Relaxed structures: PtNi2

Films of PtNi2 with (100) faces were cut to different thicknesses. Each has the bulk's composition, and bare surfaces. Indices refer to the conventional cell of the ordered crystal (C2/m). On the cubic axes of the simpler crystal in which Ni and Pt aren't told apart, (100) is of the type {110}. The in-plane lattice was held at the bulk's, and all atoms relaxed.

PtNi2 (C2/m), spin-polarized, relaxed in r2SCAN:
{"group": "C2/m", "cell": {"a": 8.096, "b": 3.696, "c": 5.171, "beta": 107.13}, "sites": [["Ni", "2a", 0, 0, 0], ["Ni", "2c", 0, 0, 0.5], ["Ni", "4i", 0.1684, 0.5, 0.8359], ["Pt", "4i", 0.16, 0.5, 0.3209]]}

The (100) surface of PtNi2 (C2/m), 3.9 Å film, spin-polarized, relaxed in r2SCAN:
6
Lattice="3.697 0 0 0 5.17 0 0 0 15.6063" pbc="T T F"
Ni 0 0.047 6.604
Pt 0 2.632 6.573
Ni 1.848 1.34 7.803
Ni 1.848 3.925 7.803
Pt 0 0.047 9.034
Ni 0 2.632 9.002

The (100) surface of PtNi2 (C2/m), 3.9 Å film, spin-polarized, relaxed in PBEsol:
6
Lattice="3.6663 0 0 0 5.138 0 0 0 15.6063" pbc="T T F"
Ni 0 0.047 6.633
Pt 0 2.616 6.588
Ni 1.833 1.332 7.803
Ni 1.833 3.901 7.803
Pt 0 0.047 9.019
Ni 0 2.616 8.973

The (100) surface of PtNi2 (C2/m), 7.7 Å film, spin-polarized, relaxed in r2SCAN:
12
Lattice="3.697 0 0 0 5.17 0 0 0 19.4564" pbc="T T F"
Ni 0 0.012 6.576
Pt 0 2.598 6.578
Ni 1.848 1.302 7.733
Ni 1.848 3.889 7.764
Pt 0 0.006 9.027
Ni 0 2.649 9.067
Pt 1.848 1.429 10.43
Ni 1.848 3.956 10.39
Ni 0 0.133 11.724
Ni 0 2.716 11.692
Ni 1.848 1.423 12.881
Pt 1.848 4.007 12.879

The (100) surface of PtNi2 (C2/m), 7.7 Å film, spin-polarized, relaxed in PBEsol:
12
Lattice="3.6663 0 0 0 5.138 0 0 0 19.4564" pbc="T T F"
Ni 0 0.038 6.623
Pt 0 2.607 6.615
Ni 1.833 1.319 7.763
Ni 1.833 3.885 7.787
Pt 0 0.017 9.045
Ni 0 2.636 9.101
Pt 1.833 1.409 10.412
Ni 1.833 3.928 10.356
Ni 0 0.107 11.693
Ni 0 2.679 11.67
Ni 1.833 1.388 12.833
Pt 1.833 3.957 12.841

The (100) surface of PtNi2 (C2/m), 11.6 Å film, spin-polarized, relaxed in r2SCAN:
18
Lattice="3.697 0 0 0 5.17 0 0 0 23.3065" pbc="T T F"
Pt 0 2.572 6.56
Ni 0 5.157 6.555
Ni 1.848 1.276 7.714
Ni 1.848 3.86 7.745
Pt 0 5.146 9.01
Ni 0 2.616 9.062
Pt 1.848 1.402 10.415
Ni 1.848 3.931 10.371
Ni 0 0.095 11.653
Ni 0 2.68 11.653
Ni 1.848 1.429 12.936
Pt 1.848 3.958 12.891
Ni 0 2.744 14.244
Pt 0 0.213 14.297
Ni 1.848 1.5 15.562
Ni 1.848 4.084 15.593
Pt 0 2.788 16.747
Ni 0 0.203 16.751

The (100) surface of PtNi2 (C2/m), 11.6 Å film, spin-polarized, relaxed in PBEsol:
18
Lattice="3.6663 0 0 0 5.138 0 0 0 23.3065" pbc="T T F"
Ni 0 0.037 6.623
Pt 0 2.606 6.614
Ni 1.833 1.32 7.765
Ni 1.833 3.885 7.776
Pt 0 0.015 9.046
Ni 0 2.633 9.111
Pt 1.833 1.401 10.426
Ni 1.833 3.919 10.354
Ni 0 0.094 11.653
Ni 0 2.663 11.653
Pt 1.833 3.926 12.881
Ni 1.833 1.408 12.952
Ni 0 2.693 14.195
Pt 0 0.174 14.26
Ni 1.833 1.441 15.53
Ni 1.833 4.007 15.542
Ni 0 0.152 16.684
Pt 0 2.721 16.692

The (100) surface of PtNi2 (C2/m), 15.4 Å film, spin-polarized, relaxed in r2SCAN:
24
Lattice="3.697 0 0 0 5.17 0 0 0 27.1566" pbc="T T F"
Ni 0 5.132 6.538
Pt 0 2.547 6.551
Ni 1.848 1.249 7.704
Ni 1.848 3.837 7.731
Pt 0 5.123 8.993
Ni 0 2.593 9.054
Pt 1.848 1.379 10.405
Ni 1.848 3.908 10.357
Ni 0 0.075 11.642
Ni 0 2.659 11.632
Ni 1.848 1.403 12.935
Pt 1.848 3.934 12.877
Ni 0 2.712 14.222
Pt 0 0.181 14.279
Ni 1.848 1.456 15.524
Ni 1.848 4.04 15.515
Ni 0 0.207 16.8
Pt 0 2.736 16.751
Ni 1.848 1.522 18.103
Pt 1.848 4.162 18.164
Ni 0 0.278 19.426
Ni 0 2.865 19.453
Pt 1.848 1.568 20.606
Ni 1.848 4.153 20.619

The (100) surface of PtNi2 (C2/m), 15.4 Å film, spin-polarized, relaxed in PBEsol:
24
Lattice="3.6663 0 0 0 5.138 0 0 0 27.1566" pbc="T T F"
Ni 0 0.031 6.624
Pt 0 2.6 6.614
Ni 1.833 1.312 7.763
Ni 1.833 3.882 7.772
Pt 0 0.009 9.052
Ni 0 2.63 9.111
Pt 1.833 1.399 10.426
Ni 1.833 3.916 10.354
Ni 0 2.663 11.648
Ni 0 0.09 11.654
Pt 1.833 3.921 12.888
Ni 1.833 1.402 12.96
Ni 0 2.687 14.196
Pt 0 0.169 14.269
Ni 1.833 1.426 15.509
Ni 1.833 3.999 15.502
Pt 0 2.691 16.731
Ni 0 0.173 16.802
Ni 1.833 1.46 18.046
Pt 1.833 4.08 18.105
Ni 0 0.207 19.385
Ni 0 2.777 19.394
Pt 1.833 1.49 20.543
Ni 1.833 4.058 20.533
